Crystal record: AlInF6 (R-3)

AlInF6 was built from AlF3 (R-3c) by replacing 50% of the Al by In in an ordered pattern.

How was it computed?
The geometry is from PBEsol (VASP, 520 eV cutoff) under symmetry constraints. Single-point runs followed with the hybrid HSE06@PBE (GPAW). Values from the machine-learned potential PET-OMAD-S follow a separate relaxation.

Computing times, on virtual CPUs of a shared server
Method | k-points | One run
PBEsol (VASP) | 6×6×6 | not given
SCAN (GPAW) | 6×6×6 | 7.2 min on 2 CPUs
HSE06@PBE (GPAW) | 3×3×3 | 83 s on 2 CPUs
PET-OMAD-S | n/a | under 1 s on 1 CPU
One run is the wall time to compute the 8-atom cell from scratch, at fixed geometry with those k-points, plus any analysis of its bands, orbitals and charges, which differs between methods.

The thermal expansion is from quasi-harmonic theory to first order, for the perfect crystal. Against 85 measured crystals, PBEsol's mean coefficient was typically 8% off in insulators and 12% in metals, mostly too low, and one time in ten a quarter off or more. The phonons were computed in supercells, with k-meshes of their own. The learned potential's expansion is only a rough guide: typically 10% off PBEsol's, and at times a third or more.

Where are the atoms?
Trigonal, R-3 (No. 148, hexagonal axes), with a = 5.118 Å, c = 13.491 Å
F 18f (0.0653, 0.3599, 0.0891)
In 3a (0, 0, 0)
Al 3b (0, 0, 1/2)

What does the calculation predict?
Band gap (eV): PBEsol gives 5.20, HSE06@PBE gives 7.64
Formation energy (eV/atom): PBEsol gives −3.041
Volume per atom (Å³): PBEsol gives 12.75, PET-OMAD-S gives 12.92
Mean linear thermal expansion coefficient at 300 K (10⁻⁶/K): PBEsol gives 22.7, PET-OMAD-S gives 17.5

In PBEsol the gap is direct; the valence edge is mainly F p. In Quantum ESPRESSO, PBEsol gives a mean linear thermal expansion coefficient at 300 K of 25.2 × 10⁻⁶/K.

What is known of its stability?
At 0 K, PBEsol finds no imaginary vibration at the zone centre. Its PBEsol energy of mixing from AlF3 and InF3 in the R-3c structure is +3 meV/atom.